Relaxed structures: YNiCuSi2

Films of YNiCuSi2 with (100) faces were cut to different thicknesses. Each has the bulk's composition, and bare surfaces. The in-plane lattice was held at the bulk's, and all atoms relaxed.

YNiCuSi2 (I-4m2), relaxed in r2SCAN:
{"group": "I-4m2", "cell": {"a": 3.958, "c": 9.675}, "sites": [["Cu", "2d", 0, 0.5, 0.75], ["Ni", "2c", 0, 0.5, 0.25], ["Si", "4e", 0, 0, 0.3766], ["Y", "2a", 0, 0, 0]]}

YNiCuSi2 (I-4m2), relaxed in PBEsol:
{"group": "I-4m2", "cell": {"a": 3.926, "c": 9.652}, "sites": [["Cu", "2d", 0, 0.5, 0.75], ["Ni", "2c", 0, 0.5, 0.25], ["Si", "4e", 0, 0, 0.3771], ["Y", "2a", 0, 0, 0]]}

YNiCuSi2 (I-4m2), relaxed in r2SCAN+rVV10:
{"group": "I-4m2", "cell": {"a": 3.946, "c": 9.655}, "sites": [["Cu", "2d", 0, 0.5, 0.75], ["Ni", "2c", 0, 0.5, 0.25], ["Si", "4e", 0, 0, 0.3767], ["Y", "2a", 0, 0, 0]]}

The (100) surface of YNiCuSi2 (I-4m2), 5.9 Å film, relaxed in r2SCAN:
15
Lattice="3.9578 0 0 0 9.6754 0 0 0 16.9263" pbc="T T F"
Si 1.979 1.257 6.286
Si 1.979 8.512 6.39
Y 1.979 4.742 6.571
Cu 0 7.361 6.631
Ni 0 2.318 6.671
Y 0 0.044 8.463
Cu 1.979 2.375 8.463
Si 0 3.636 8.463
Si 0 6.02 8.463
Ni 1.979 7.274 8.463
Ni 0 2.318 10.256
Cu 0 7.361 10.295
Y 1.979 4.742 10.355
Si 1.979 8.512 10.537
Si 1.979 1.257 10.641

The (100) surface of YNiCuSi2 (I-4m2), 5.9 Å film, relaxed in PBEsol:
15
Lattice="3.9262 0 0 0 9.6522 0 0 0 16.9263" pbc="T T F"
Si 1.963 1.256 6.293
Si 1.963 8.49 6.407
Y 1.963 4.739 6.588
Cu 0 7.329 6.626
Ni 0 2.318 6.675
Y 0 0.039 8.463
Cu 1.963 2.361 8.463
Si 0 3.635 8.463
Si 0 6.005 8.463
Ni 1.963 7.261 8.463
Ni 0 2.318 10.251
Y 1.963 4.739 10.338
Cu 0 7.329 10.3
Si 1.963 8.49 10.519
Si 1.963 1.256 10.633

The (100) surface of YNiCuSi2 (I-4m2), 5.9 Å film, relaxed in r2SCAN+rVV10:
15
Lattice="3.946 0 0 0 9.6552 0 0 0 16.9263" pbc="T T F"
Si 1.973 1.256 6.287
Si 1.973 8.491 6.39
Y 1.973 4.737 6.567
Cu 0 7.339 6.631
Ni 0 2.315 6.675
Y 0 0.04 8.463
Cu 1.973 2.368 8.463
Si 0 3.632 8.463
Si 0 6.008 8.463
Ni 1.973 7.263 8.463
Ni 0 2.315 10.251
Cu 0 7.339 10.295
Y 1.973 4.737 10.359
Si 1.973 8.491 10.537
Si 1.973 1.256 10.64

The (100) surface of YNiCuSi2 (I-4m2), 7.9 Å film, relaxed in r2SCAN:
20
Lattice="3.9578 0 0 0 9.6754 0 0 0 18.8894" pbc="T T F"
Si 1.979 1.325 6.329
Si 1.979 8.598 6.363
Y 1.979 4.562 6.581
Cu 0 7.42 6.576
Ni 0 2.361 6.736
Ni 1.979 7.251 8.306
Y 0 0.062 8.446
Si 0 5.982 8.352
Cu 1.979 2.369 8.543
Si 0 3.609 8.587
Cu 0 7.207 10.347
Si 1.979 8.446 10.302
Y 1.979 4.899 10.443
Si 1.979 1.145 10.538
Ni 0 2.414 10.583
Ni 1.979 7.199 12.153
Cu 1.979 2.582 12.313
Y 0 9.4 12.309
Si 0 3.761 12.526
Si 0 6.163 12.56

The (100) surface of YNiCuSi2 (I-4m2), 7.9 Å film, relaxed in PBEsol:
20
Lattice="3.9262 0 0 0 9.6522 0 0 0 18.8894" pbc="T T F"
Si 1.963 1.315 6.341
Si 1.963 8.567 6.383
Y 1.963 4.581 6.603
Cu 0 7.377 6.581
Ni 0 2.364 6.743
Ni 1.963 7.234 8.327
Y 0 0.055 8.448
Si 0 5.969 8.372
Cu 1.963 2.362 8.536
Si 0 3.61 8.593
Si 1.963 8.436 10.296
Y 1.963 4.882 10.441
Cu 0 7.188 10.354
Si 1.963 1.143 10.517
Ni 0 2.408 10.563
Ni 1.963 7.19 12.147
Cu 1.963 2.551 12.309
Y 0 9.407 12.287
Si 0 3.741 12.506
Si 0 6.141 12.548

The (100) surface of YNiCuSi2 (I-4m2), 7.9 Å film, relaxed in r2SCAN+rVV10:
20
Lattice="3.946 0 0 0 9.6552 0 0 0 18.8894" pbc="T T F"
Si 1.973 1.317 6.327
Si 1.973 8.567 6.364
Y 1.973 4.576 6.575
Cu 0 7.387 6.581
Ni 0 2.357 6.736
Ni 1.973 7.24 8.321
Y 0 0.056 8.446
Si 0 5.975 8.366
Cu 1.973 2.366 8.532
Si 0 3.607 8.582
Si 1.973 8.435 10.308
Y 1.973 4.884 10.443
Cu 0 7.194 10.357
Si 1.973 1.147 10.523
Ni 0 2.413 10.568
Ni 1.973 7.185 12.154
Cu 1.973 2.559 12.309
Y 0 9.404 12.315
Si 0 3.739 12.525
Si 0 6.144 12.562

The (100) surface of YNiCuSi2 (I-4m2), 9.8 Å film, relaxed in r2SCAN:
25
Lattice="3.9578 0 0 0 9.6754 0 0 0 20.8526" pbc="T T F"
Si 1.979 1.291 6.298
Si 1.979 8.524 6.382
Y 1.979 4.7 6.561
Cu 0 7.354 6.566
Ni 0 2.34 6.696
Y 0 0.007 8.432
Cu 1.979 2.388 8.449
Si 0 6.039 8.411
Ni 1.979 7.274 8.402
Si 0 3.645 8.503
Si 1.979 1.15 10.426
Ni 0 2.404 10.426
Y 1.979 4.877 10.426
Cu 0 7.246 10.426
Si 1.979 8.465 10.426
Si 0 3.645 12.35
Y 0 0.007 12.42
Cu 1.979 2.388 12.404
Si 0 6.039 12.441
Ni 1.979 7.274 12.451
Ni 0 2.34 14.156
Y 1.979 4.7 14.292
Cu 0 7.354 14.286
Si 1.979 8.524 14.471
Si 1.979 1.291 14.555

The (100) surface of YNiCuSi2 (I-4m2), 9.8 Å film, relaxed in PBEsol:
25
Lattice="3.9262 0 0 0 9.6522 0 0 0 20.8526" pbc="T T F"
Si 1.963 1.284 6.319
Si 1.963 8.503 6.411
Y 1.963 4.701 6.597
Cu 0 7.323 6.581
Ni 0 2.341 6.711
Y 0 0.008 8.446
Si 0 6.021 8.432
Ni 1.963 7.258 8.421
Cu 1.963 2.379 8.459
Si 0 3.642 8.52
Si 1.963 1.148 10.426
Ni 0 2.394 10.426
Y 1.963 4.861 10.426
Cu 0 7.23 10.426
Si 1.963 8.45 10.426
Si 0 3.642 12.333
Y 0 0.008 12.407
Cu 1.963 2.379 12.394
Si 0 6.021 12.421
Ni 1.963 7.258 12.432
Ni 0 2.341 14.141
Y 1.963 4.701 14.256
Cu 0 7.323 14.271
Si 1.963 8.503 14.441
Si 1.963 1.284 14.534

The (100) surface of YNiCuSi2 (I-4m2), 9.8 Å film, relaxed in r2SCAN+rVV10:
25
Lattice="3.946 0 0 0 9.6552 0 0 0 20.8526" pbc="T T F"
Si 1.973 1.288 6.3
Si 1.973 8.505 6.385
Y 1.973 4.694 6.561
Cu 0 7.333 6.575
Ni 0 2.338 6.701
Y 0 0.007 8.436
Si 0 6.025 8.419
Ni 1.973 7.26 8.408
Cu 1.973 2.382 8.451
Si 0 3.638 8.508
Si 1.973 1.149 10.426
Ni 0 2.399 10.426
Y 1.973 4.866 10.426
Cu 0 7.232 10.426
Si 1.973 8.449 10.426
Si 0 3.638 12.345
Y 0 0.007 12.416
Cu 1.973 2.382 12.401
Si 0 6.025 12.434
Ni 1.973 7.26 12.445
Ni 0 2.338 14.151
Y 1.973 4.694 14.292
Cu 0 7.333 14.278
Si 1.973 8.505 14.467
Si 1.973 1.288 14.552

The (100) surface of YNiCuSi2 (I-4m2), 11.8 Å film, relaxed in r2SCAN:
30
Lattice="3.9578 0 0 0 9.6754 0 0 0 22.8157" pbc="T T F"
Si 1.979 1.294 6.29
Si 1.979 8.551 6.368
Y 1.979 4.669 6.547
Cu 0 7.373 6.56
Ni 0 2.353 6.685
Y 0 0.028 8.424
Si 0 6.021 8.381
Ni 1.979 7.279 8.385
Cu 1.979 2.38 8.453
Si 0 3.635 8.508
Si 1.979 1.175 10.444
Y 1.979 4.841 10.419
Cu 0 7.241 10.38
Si 1.979 8.474 10.392
Ni 0 2.414 10.459
Y 0 0.003 12.397
Cu 1.979 2.403 12.436
Si 0 3.636 12.424
Si 0 6.013 12.372
Ni 1.979 7.251 12.357
Si 1.979 8.473 14.308
Si 1.979 1.183 14.435
Ni 0 2.442 14.431
Y 1.979 4.866 14.392
Cu 0 7.218 14.362
Ni 1.979 7.191 16.131
Cu 1.979 2.535 16.255
Y 0 9.507 16.268
Si 0 3.713 16.447
Si 0 6.131 16.525

The (100) surface of YNiCuSi2 (I-4m2), 11.8 Å film, relaxed in PBEsol:
30
Lattice="3.9262 0 0 0 9.6522 0 0 0 22.8157" pbc="T T F"
Si 1.963 1.288 6.316
Si 1.963 8.527 6.406
Y 1.963 4.676 6.595
Cu 0 7.34 6.584
Ni 0 2.352 6.709
Y 0 0.028 8.445
Si 0 6.004 8.411
Ni 1.963 7.262 8.408
Cu 1.963 2.371 8.468
Si 0 3.631 8.534
Si 1.963 1.171 10.449
Y 1.963 4.828 10.429
Cu 0 7.225 10.391
Si 1.963 8.458 10.398
Ni 0 2.405 10.468
Ni 1.963 7.231 12.348
Y 0 0.002 12.387
Cu 1.963 2.399 12.425
Si 0 3.632 12.418
Si 0 5.997 12.367
Cu 0 7.197 14.348
Si 1.963 8.457 14.281
Si 1.963 1.178 14.404
Ni 0 2.436 14.407
Y 1.963 4.854 14.37
Ni 1.963 7.178 16.107
Cu 1.963 2.514 16.232
Y 0 9.502 16.221
Si 0 3.701 16.41
Si 0 6.114 16.499

The (100) surface of YNiCuSi2 (I-4m2), 11.8 Å film, relaxed in r2SCAN+rVV10:
30
Lattice="3.946 0 0 0 9.6552 0 0 0 22.8157" pbc="T T F"
Si 1.973 1.29 6.295
Si 1.973 8.527 6.374
Y 1.973 4.668 6.549
Cu 0 7.349 6.571
Ni 0 2.349 6.694
Y 0 0.026 8.43
Si 0 6.008 8.393
Ni 1.973 7.266 8.394
Cu 1.973 2.375 8.456
Si 0 3.63 8.515
Si 1.973 1.174 10.444
Y 1.973 4.831 10.422
Cu 0 7.227 10.385
Si 1.973 8.458 10.396
Ni 0 2.408 10.459
Y 0 0.004 12.394
Cu 1.973 2.4 12.431
Si 0 3.63 12.42
Si 0 6.001 12.371
Ni 1.973 7.236 12.357
Si 1.973 8.457 14.301
Si 1.973 1.181 14.422
Ni 0 2.438 14.421
Y 1.973 4.854 14.385
Cu 0 7.203 14.359
Ni 1.973 7.177 16.122
Cu 1.973 2.521 16.245
Y 0 9.496 16.266
Si 0 3.699 16.442
Si 0 6.117 16.521
